Relaxed structures: InAl4As2Sb3

In InAl4As2Sb3, a fraction x of the As atoms was replaced by P. Every composition used one cell of 10 atoms with 2 of these sites, and the atoms and the lattice relaxed.

InAl4As2Sb3 (Cm), relaxed in r2SCAN-L (VASP):
{"group": "Cm", "cell": {"a": 14.108, "b": 4.272, "c": 10.48, "beta": 119.38}, "sites": [["Al", "2a", 0.017, 0, 0.0255], ["Al", "2a", 0.0848, 0.5, 0.3821], ["Al", "2a", 0.2021, 0, 0.8152], ["Al", "2a", 0.2996, 0.5, 0.178], ["As", "2a", 0.2032, 0, 0.0516], ["As", "2a", 0.4957, 0.5, 0.2484], ["In", "2a", 0.3956, 0, 0.6009], ["Sb", "2a", 0.1095, 0.5, 0.6516], ["Sb", "2a", 0.2837, 0.5, 0.4198], ["Sb", "2a", 0.4088, 0, 0.8768]]}

InAl4As2Sb3 (Cm), relaxed in LC-ωPBE (our DFT code):
{"group": "Cm", "cell": {"a": 13.927, "b": 4.207, "c": 10.336, "beta": 119.39}, "sites": [["Al", "2a", 0.0164, 0, 0.0241], ["Al", "2a", 0.0852, 0.5, 0.3828], ["Al", "2a", 0.2023, 0, 0.8143], ["Al", "2a", 0.2998, 0.5, 0.1801], ["As", "2a", 0.2034, 0, 0.0518], ["As", "2a", 0.4959, 0.5, 0.2482], ["In", "2a", 0.3957, 0, 0.6007], ["Sb", "2a", 0.1077, 0.5, 0.651], ["Sb", "2a", 0.2853, 0.5, 0.4233], ["Sb", "2a", 0.4083, 0, 0.8737]]}

InAl4As2Sb3 (Cm), relaxed in LDA (CP2K):
{"group": "Cm", "cell": {"a": 13.967, "b": 4.236, "c": 10.363, "beta": 119.5}, "sites": [["Al", "2a", 0.2003, 0, 0.8208], ["Al", "2a", 0.2981, 0.5, 0.1857], ["Al", "2a", 0.4151, 0, 0.6175], ["Al", "2a", 0.4837, 0.5, 0.9757], ["As", "2a", 0.004, 0, 0.7516], ["As", "2a", 0.2967, 0.5, 0.948], ["In", "2a", 0.1042, 0.5, 0.3993], ["Sb", "2a", 0.0916, 0.5, 0.1245], ["Sb", "2a", 0.2155, 0, 0.5784], ["Sb", "2a", 0.3909, 0, 0.3485]]}

InAl4AsPSb3 (Cm), relaxed in r2SCAN-L (VASP):
{"group": "Cm", "cell": {"a": 13.979, "b": 4.24, "c": 10.401, "beta": 119.34}, "sites": [["Al", "2a", 0.2057, 0, 0.8287], ["Al", "2a", 0.2956, 0.5, 0.1767], ["Al", "2a", 0.4179, 0, 0.6179], ["Al", "2a", 0.4773, 0.5, 0.9737], ["As", "2a", 0.0069, 0, 0.7546], ["In", "2a", 0.1049, 0.5, 0.4006], ["P", "2a", 0.296, 0.5, 0.9481], ["Sb", "2a", 0.0888, 0.5, 0.1217], ["Sb", "2a", 0.2186, 0, 0.5837], ["Sb", "2a", 0.3882, 0, 0.3441]]}

InAl4AsPSb3 (Cm), relaxed in LC-ωPBE (our DFT code):
{"group": "Cm", "cell": {"a": 13.819, "b": 4.179, "c": 10.269, "beta": 119.36}, "sites": [["Al", "2a", 0.0215, 0, 0.025], ["Al", "2a", 0.0838, 0.5, 0.3832], ["Al", "2a", 0.2032, 0, 0.821], ["Al", "2a", 0.296, 0.5, 0.1736], ["As", "2a", 0.4944, 0.5, 0.246], ["In", "2a", 0.3946, 0, 0.5995], ["P", "2a", 0.2042, 0, 0.0523], ["Sb", "2a", 0.1089, 0.5, 0.6544], ["Sb", "2a", 0.2837, 0.5, 0.4197], ["Sb", "2a", 0.4098, 0, 0.8752]]}

InAl4AsPSb3 (Cm), relaxed in LDA (CP2K):
{"group": "Cm", "cell": {"a": 13.849, "b": 4.205, "c": 10.289, "beta": 119.48}, "sites": [["Al", "2a", 0.2045, 0, 0.8279], ["Al", "2a", 0.297, 0.5, 0.1783], ["Al", "2a", 0.4169, 0, 0.6172], ["Al", "2a", 0.478, 0.5, 0.9748], ["As", "2a", 0.0058, 0, 0.7542], ["In", "2a", 0.1053, 0.5, 0.4005], ["P", "2a", 0.2958, 0.5, 0.9474], ["Sb", "2a", 0.0899, 0.5, 0.1227], ["Sb", "2a", 0.2175, 0, 0.5824], ["Sb", "2a", 0.3894, 0, 0.3446]]}

InAl4P2Sb3 (Cm), relaxed in r2SCAN-L (VASP):
{"group": "Cm", "cell": {"a": 13.849, "b": 4.203, "c": 10.334, "beta": 119.31}, "sites": [["Al", "2a", 0.1996, 0, 0.8277], ["Al", "2a", 0.2973, 0.5, 0.1787], ["Al", "2a", 0.4223, 0, 0.6256], ["Al", "2a", 0.4756, 0.5, 0.9653], ["In", "2a", 0.1069, 0.5, 0.3992], ["P", "2a", 0.006, 0, 0.7542], ["P", "2a", 0.2942, 0.5, 0.9464], ["Sb", "2a", 0.0878, 0.5, 0.1176], ["Sb", "2a", 0.22, 0, 0.5864], ["Sb", "2a", 0.3902, 0, 0.349]]}

InAl4P2Sb3 (Cm), relaxed in LDA (CP2K):
{"group": "Cm", "cell": {"a": 13.726, "b": 4.174, "c": 10.221, "beta": 119.48}, "sites": [["Al", "2a", 0.1993, 0, 0.8269], ["Al", "2a", 0.2984, 0.5, 0.1798], ["Al", "2a", 0.4214, 0, 0.6251], ["Al", "2a", 0.4766, 0.5, 0.967], ["In", "2a", 0.1065, 0.5, 0.3991], ["P", "2a", 0.0054, 0, 0.7539], ["P", "2a", 0.2942, 0.5, 0.9457], ["Sb", "2a", 0.0888, 0.5, 0.1187], ["Sb", "2a", 0.2188, 0, 0.5846], ["Sb", "2a", 0.3907, 0, 0.3492]]}
